Relaxed structures: NbGa3

Films of NbGa3 with (100) faces were cut to different thicknesses. Each has the bulk's composition, and bare surfaces. The in-plane lattice was held at the bulk's, and all atoms relaxed.

The (100) surface of NbGa3 (I4/mmm), 3.8 Å film, relaxed in PBE (GPAW):
8
Lattice="8.7991 0 0 0 3.8272 0 0 0 14.9136" pbc="T T F"
Ga 0 1.914 6.078
Ga 2.468 0 6.608
Ga 6.331 0 6.608
Nb 4.4 1.914 7.108
Nb 0 0 7.805
Ga 1.932 1.914 8.306
Ga 6.867 1.914 8.306
Ga 4.4 0 8.836

The (100) surface of NbGa3 (I4/mmm), 5.7 Å film, relaxed in PBE (GPAW):
12
Lattice="8.7991 0 0 0 3.8272 0 0 0 16.8272" pbc="T T F"
Ga 2.34 0 6.438
Ga 6.459 0 6.438
Ga 0 1.914 6.479
Nb 4.4 1.914 6.626
Nb 0 0 8.414
Ga 4.4 0 8.414
Ga 2.152 1.914 8.414
Ga 6.647 1.914 8.414
Nb 4.4 1.914 10.201
Ga 0 1.914 10.348
Ga 2.34 0 10.389
Ga 6.459 0 10.389

The (100) surface of NbGa3 (I4/mmm), 7.7 Å film, relaxed in PBE (GPAW):
16
Lattice="8.7991 0 0 0 3.8272 0 0 0 18.7408" pbc="T T F"
Ga 0 1.914 6.326
Ga 2.335 0 6.454
Ga 6.464 0 6.454
Nb 4.4 1.914 6.703
Nb 0 0 8.374
Ga 2.145 1.914 8.353
Ga 6.654 1.914 8.353
Ga 4.4 0 8.518
Ga 0 1.914 10.223
Ga 2.254 0 10.388
Ga 6.545 0 10.388
Nb 4.4 1.914 10.367
Nb 0 0 12.037
Ga 2.064 1.914 12.286
Ga 6.735 1.914 12.286
Ga 4.4 0 12.414
